Relaxed structures: Ti4Si3Ge

In Ti4Si3Ge, one Ge atom in 4 was replaced by Al, Ni or Sb. All runs used one cell of 32 atoms, in which the atoms and the lattice relaxed.

Al substituting for Ge in Ti4Si3Ge (Fmmm), 1 in 4, relaxed in r2SCAN (VASP):
{"group": "Immm", "cell": {"a": 7.648, "b": 8.386, "c": 14.74}, "sites": [["Al", "2d", 0, 0.5, 0], ["Ge", "2b", 0, 0.5, 0.5], ["Ge", "4i", 0, 0, 0.2487], ["Si", "2a", 0, 0, 0], ["Si", "2c", 0, 0, 0.5], ["Si", "4j", 0, 0.5, 0.2487], ["Si", "8l", 0, 0.2534, 0.3741], ["Si", "8l", 0, 0.2654, 0.123], ["Ti", "8k", 0.25, 0.25, 0.25], ["Ti", "8m", 0.243, 0, 0.3741], ["Ti", "8m", 0.2459, 0, 0.1253], ["Ti", "8n", 0.2479, 0.25, 0.5]]}

Al substituting for Ge in Ti4Si3Ge (Fmmm), 1 in 4, relaxed in PBEsol (VASP):
{"group": "Immm", "cell": {"a": 7.615, "b": 8.306, "c": 14.607}, "sites": [["Al", "2d", 0, 0.5, 0], ["Ge", "2b", 0, 0.5, 0.5], ["Ge", "4i", 0, 0, 0.2484], ["Si", "2a", 0, 0, 0], ["Si", "2c", 0, 0, 0.5], ["Si", "4j", 0, 0.5, 0.2492], ["Si", "8l", 0, 0.2528, 0.3741], ["Si", "8l", 0, 0.2618, 0.123], ["Ti", "8k", 0.25, 0.25, 0.25], ["Ti", "8m", 0.2439, 0, 0.3737], ["Ti", "8m", 0.2469, 0, 0.125], ["Ti", "8n", 0.2475, 0.2496, 0.5]]}

Ni substituting for Ge in Ti4Si3Ge (Fmmm), 1 in 4, relaxed in r2SCAN (VASP):
{"group": "Immm", "cell": {"a": 7.667, "b": 8.218, "c": 14.803}, "sites": [["Ge", "2b", 0, 0.5, 0.5], ["Ge", "4i", 0, 0, 0.2489], ["Ni", "2d", 0, 0.5, 0], ["Si", "2a", 0, 0, 0], ["Si", "2c", 0, 0, 0.5], ["Si", "4j", 0, 0.5, 0.2505], ["Si", "8l", 0, 0.2574, 0.3722], ["Si", "8l", 0, 0.2811, 0.1172], ["Ti", "8k", 0.25, 0.25, 0.25], ["Ti", "8m", 0.2375, 0, 0.1248], ["Ti", "8m", 0.2389, 0, 0.3744], ["Ti", "8n", 0.239, 0.2492, 0.5]]}

Ni substituting for Ge in Ti4Si3Ge (Fmmm), 1 in 4, relaxed in PBEsol (VASP):
{"group": "Immm", "cell": {"a": 7.62, "b": 8.15, "c": 14.689}, "sites": [["Ge", "2b", 0, 0.5, 0.5], ["Ge", "4i", 0, 0, 0.2484], ["Ni", "2d", 0, 0.5, 0], ["Si", "2a", 0, 0, 0], ["Si", "2c", 0, 0, 0.5], ["Si", "4j", 0, 0.5, 0.2509], ["Si", "8l", 0, 0.2563, 0.372], ["Si", "8l", 0, 0.2782, 0.117], ["Ti", "8k", 0.25, 0.25, 0.25], ["Ti", "8m", 0.2384, 0, 0.1246], ["Ti", "8m", 0.24, 0, 0.3741], ["Ti", "8n", 0.2385, 0.2491, 0.5]]}

Sb substituting for Ge in Ti4Si3Ge (Fmmm), 1 in 4, relaxed in r2SCAN (VASP):
{"group": "Immm", "cell": {"a": 7.563, "b": 8.838, "c": 14.557}, "sites": [["Ge", "2b", 0, 0.5, 0.5], ["Ge", "4i", 0, 0, 0.2453], ["Sb", "2d", 0, 0.5, 0], ["Si", "2a", 0, 0, 0], ["Si", "2c", 0, 0, 0.5], ["Si", "4j", 0, 0.5, 0.2482], ["Si", "8l", 0, 0.2352, 0.125], ["Si", "8l", 0, 0.2562, 0.3738], ["Ti", "8k", 0.25, 0.25, 0.25], ["Ti", "8m", 0.2382, 0, 0.3716], ["Ti", "8m", 0.2461, 0.5, 0.3756], ["Ti", "8n", 0.2466, 0.2523, 0.5]]}

Sb substituting for Ge in Ti4Si3Ge (Fmmm), 1 in 4, relaxed in PBEsol (VASP):
{"group": "Immm", "cell": {"a": 7.569, "b": 8.648, "c": 14.461}, "sites": [["Ge", "2b", 0, 0.5, 0.5], ["Ge", "4i", 0, 0, 0.2458], ["Sb", "2d", 0, 0.5, 0], ["Si", "2a", 0, 0, 0], ["Si", "2c", 0, 0, 0.5], ["Si", "4j", 0, 0.5, 0.2472], ["Si", "8l", 0, 0.2373, 0.1254], ["Si", "8l", 0, 0.2535, 0.3741], ["Ti", "8k", 0.25, 0.25, 0.25], ["Ti", "8m", 0.239, 0, 0.3719], ["Ti", "8m", 0.2455, 0.5, 0.375], ["Ti", "8n", 0.2476, 0.2528, 0.5]]}
